Computed properties of V2Nb2MoC5 (R-3m)

V2Nb2MoC5 was modelled from Ta2Nb2MoC5 (R-3m; itself made from TaC by substitution) by replacing Ta by V.

Method
Structure relaxed by PBE in the program VASP. Relaxed separately: the machine-learned potential MACE-MPA-0.

Computing times, on virtual CPUs of a shared server
Method | k-points | One run
PBE (VASP) | 12×12×12 | 3.7 min on 4 CPUs
r2SCAN+rVV10 (VASP) | 12×12×12 | 6.2 min on 16 CPUs
MACE-MPA-0 | n/a | under 1 s on 1 CPU
One run is the wall time to compute the 10-atom cell from scratch, at fixed geometry with those k-points, plus any analysis of its bands, orbitals and charges, which differs between methods.

A machine-learned potential finds that this structure, once disturbed, distorts and gains at least 6 meV per atom. The density of states is a broadened average over interpolated bands, and can be 20% or more from the value at the Fermi level itself. The formation energy's elemental references include diamond-cubic C.

Structure
data_V2Nb2MoC5
_symmetry_space_group_name_H-M 'R-3m'
_symmetry_Int_Tables_number 166
_cell_length_a 3.074
_cell_length_b 3.074
_cell_length_c 37.415
_cell_angle_alpha 90
_cell_angle_beta 90
_cell_angle_gamma 120
loop_
_atom_site_label
_atom_site_fract_x
_atom_site_fract_y
_atom_site_fract_z
C1 0 0 0.3956
C2 0 0 0
C3 0 0 0.2008
Nb1 0 0 0.0973
Mo1 0 0 0.5
V1 0 0 0.3022

Stability
At 0 K, MACE-MPA-0 finds it unstable, with imaginary vibration at the zone centre (down to 54i cm⁻¹).

Properties
Formation energy (eV/atom): PBE gives −0.394, MACE-MPA-0 gives −0.337
Volume per atom (Å³): PBE gives 10.21, MACE-MPA-0 gives 10.27
Bulk modulus (GPa): MACE-MPA-0 gives 323
Density of states at E_F (states/eV per atom): PBE gives 0.54

It has no band gap in PBE, and the states at the Fermi level are mainly V d and Nb d.